Relaxed structures: SrCaMg2Ag4

Biaxial strain was applied to SrCaMg2Ag4 in the (010) plane. Positive strain is tensile. Indices refer to the conventional cell of the ordered crystal (Pmm2). The atoms and the rest of the lattice relaxed, so that the only stress is the imposed one.

SrCaMg2Ag4 (Pmm2), -1.2% biaxial strain in the (010) plane, relaxed in r2SCAN (VASP):
{"group": "Pmm2", "cell": {"a": 4.696, "b": 7.217, "c": 5.703}, "sites": [["Ag", "2g", 0, 0.2177, 0.4922], ["Ag", "2h", 0.5, 0.299, 0.7894], ["Ca", "1d", 0.5, 0.5, 0.3035], ["Mg", "1b", 0, 0.5, 0.8409], ["Mg", "1c", 0.5, 0, 0.4726], ["Sr", "1a", 0, 0, 0.9854]]}

SrCaMg2Ag4 (Pmm2), -1.2% biaxial strain in the (010) plane, relaxed in PBEsol (VASP):
{"group": "Pmm2", "cell": {"a": 4.674, "b": 7.116, "c": 5.582}, "sites": [["Ag", "2g", 0, 0.2234, 0.4871], ["Ag", "2h", 0.5, 0.297, 0.793], ["Ca", "1d", 0.5, 0.5, 0.3078], ["Mg", "1b", 0, 0.5, 0.8553], ["Mg", "1c", 0.5, 0, 0.4624], ["Sr", "1a", 0, 0, 0.9795]]}

SrCaMg2Ag4 (Pmm2), +1.2% biaxial strain in the (010) plane, relaxed in r2SCAN (VASP):
{"group": "Pmm2", "cell": {"a": 4.81, "b": 7.056, "c": 5.842}, "sites": [["Ag", "2g", 0, 0.2156, 0.4969], ["Ag", "2h", 0.5, 0.2984, 0.786], ["Ca", "1d", 0.5, 0.5, 0.2999], ["Mg", "1b", 0, 0.5, 0.8385], ["Mg", "1c", 0.5, 0, 0.4714], ["Sr", "1a", 0, 0, 0.9897]]}

SrCaMg2Ag4 (Pmm2), +1.2% biaxial strain in the (010) plane, relaxed in PBEsol (VASP):
{"group": "Pmm2", "cell": {"a": 4.787, "b": 6.962, "c": 5.718}, "sites": [["Ag", "2g", 0, 0.2203, 0.4924], ["Ag", "2h", 0.5, 0.2965, 0.7895], ["Ca", "1d", 0.5, 0.5, 0.304], ["Mg", "1b", 0, 0.5, 0.851], ["Mg", "1c", 0.5, 0, 0.4621], ["Sr", "1a", 0, 0, 0.9844]]}

SrCaMg2Ag4 (Pmm2), +2.4% biaxial strain in the (010) plane, relaxed in r2SCAN (VASP):
{"group": "Pmm2", "cell": {"a": 4.867, "b": 6.998, "c": 5.911}, "sites": [["Ag", "2g", 0, 0.2142, 0.4992], ["Ag", "2h", 0.5, 0.2981, 0.7846], ["Ca", "1d", 0.5, 0.5, 0.2985], ["Mg", "1b", 0, 0.5, 0.8354], ["Mg", "1c", 0.5, 0, 0.472], ["Sr", "1a", 0, 0, 0.992]]}

SrCaMg2Ag4 (Pmm2), +2.4% biaxial strain in the (010) plane, relaxed in PBEsol (VASP):
{"group": "Pmm2", "cell": {"a": 4.844, "b": 6.909, "c": 5.786}, "sites": [["Ag", "2g", 0, 0.2182, 0.4951], ["Ag", "2h", 0.5, 0.2963, 0.788], ["Ca", "1d", 0.5, 0.5, 0.3023], ["Mg", "1b", 0, 0.5, 0.8468], ["Mg", "1c", 0.5, 0, 0.4633], ["Sr", "1a", 0, 0, 0.987]]}

SrCaMg2Ag4 (Pmm2), +2.4% biaxial strain in the (010) plane, other dimensions held, relaxed in r2SCAN (VASP):
{"group": "Pmm2", "cell": {"a": 4.867, "b": 7.129, "c": 5.911}, "sites": [["Ag", "2g", 0, 0.2109, 0.5015], ["Ag", "2h", 0.5, 0.3006, 0.7826], ["Ca", "1d", 0.5, 0.5, 0.2984], ["Mg", "1b", 0, 0.5, 0.8284], ["Mg", "1c", 0.5, 0, 0.478], ["Sr", "1a", 0, 0, 0.9925]]}

SrCaMg2Ag4 (Pmm2), +2.4% biaxial strain in the (010) plane, other dimensions held, relaxed in PBEsol (VASP):
{"group": "Pmm2", "cell": {"a": 4.844, "b": 7.027, "c": 5.786}, "sites": [["Ag", "2g", 0, 0.2151, 0.497], ["Ag", "2h", 0.5, 0.2986, 0.7863], ["Ca", "1d", 0.5, 0.5, 0.3023], ["Mg", "1b", 0, 0.5, 0.8405], ["Mg", "1c", 0.5, 0, 0.4686], ["Sr", "1a", 0, 0, 0.9874]]}
